Relaxed structures: TaSi4C5

In TaSi4C5, one Si atom in 28 (site 4 of 4) was replaced by Ga or In. All runs used one cell of 70 atoms, in which the atoms and the lattice relaxed.

Ga substituting for Si (site 4 of 4) in TaSi4C5 (P3m1), 1 in 28, relaxed in PBE:
{"group": "P3", "cell": {"a": 8.365, "c": 13.118}, "sites": [["C", "1a", 0, 0, 0.6418], ["C", "1b", "1/3", "2/3", 0.2449], ["C", "1b", "1/3", "2/3", 0.8353], ["C", "1c", "2/3", "1/3", 0.0678], ["C", "1c", "2/3", "1/3", 0.45], ["C", "3d", 0.0472, 0.2382, 0.2573], ["C", "3d", 0.0478, 0.238, 0.8335], ["C", "3d", 0.0811, 0.4652, 0.4522], ["C", "3d", 0.091, 0.4727, 0.065], ["C", "3d", 0.1434, 0.7142, 0.642], ["C", "3d", 0.2366, 0.1927, 0.4498], ["C", "3d", 0.2382, 0.19, 0.0685], ["C", "3d", 0.4285, 0.1441, 0.6431], ["C", "3d", 0.4762, 0.3815, 0.8342], ["C", "3d", 0.4764, 0.3813, 0.2573], ["Ga", "1b", "1/3", "2/3", 0.4046], ["Si", "1a", 0, 0, 0.7882], ["Si", "1c", "2/3", "1/3", 0.2129], ["Si", "1c", "2/3", "1/3", 0.5965], ["Si", "3d", 0.0441, 0.2374, 0.4057], ["Si", "3d", 0.0934, 0.4747, 0.5957], ["Si", "3d", 0.0948, 0.4758, 0.211], ["Si", "3d", 0.1434, 0.7143, 0.7883], ["Si", "3d", 0.2379, 0.1914, 0.5962], ["Si", "3d", 0.2381, 0.1908, 0.2134], ["Si", "3d", 0.4284, 0.1433, 0.7886], ["Si", "3d", 0.4774, 0.3815, 0.4057], ["Ta", "1b", "1/3", "2/3", 0.9998], ["Ta", "3d", 0.048, 0.236, 0.9976], ["Ta", "3d", 0.4752, 0.3789, 0.9978]]}

In substituting for Si (site 4 of 4) in TaSi4C5 (P3m1), 1 in 28, relaxed in PBE:
{"group": "P3", "cell": {"a": 8.389, "c": 13.142}, "sites": [["C", "1a", 0, 0, 0.5496], ["C", "1a", 0, 0, 0.9323], ["C", "1b", "1/3", "2/3", 0.3582], ["C", "1c", "2/3", "1/3", 0.1631], ["C", "1c", "2/3", "1/3", 0.7674], ["C", "3d", 0.0506, 0.8123, 0.3556], ["C", "3d", 0.0951, 0.6201, 0.7426], ["C", "3d", 0.0955, 0.6189, 0.1668], ["C", "3d", 0.1385, 0.4314, 0.55], ["C", "3d", 0.1431, 0.4284, 0.9313], ["C", "3d", 0.2384, 0.0482, 0.7425], ["C", "3d", 0.2389, 0.0486, 0.1656], ["C", "3d", 0.3994, 0.2792, 0.5448], ["C", "3d", 0.4206, 0.2845, 0.9371], ["C", "3d", 0.4771, 0.0963, 0.3576], ["In", "1c", "2/3", "1/3", 0.5966], ["Si", "1a", 0, 0, 0.4029], ["Si", "1a", 0, 0, 0.7874], ["Si", "1b", "1/3", "2/3", 0.2119], ["Si", "3d", 0.0489, 0.8104, 0.2107], ["Si", "3d", 0.099, 0.6265, 0.594], ["Si", "3d", 0.1414, 0.4291, 0.4035], ["Si", "3d", 0.1421, 0.4287, 0.7867], ["Si", "3d", 0.2347, 0.0462, 0.594], ["Si", "3d", 0.4242, 0.2847, 0.4027], ["Si", "3d", 0.4253, 0.285, 0.7919], ["Si", "3d", 0.4775, 0.0965, 0.2112], ["Ta", "1c", "2/3", "1/3", 0.9975], ["Ta", "3d", 0.0993, 0.619, 0.0031], ["Ta", "3d", 0.2362, 0.0442, 0.0027]]}
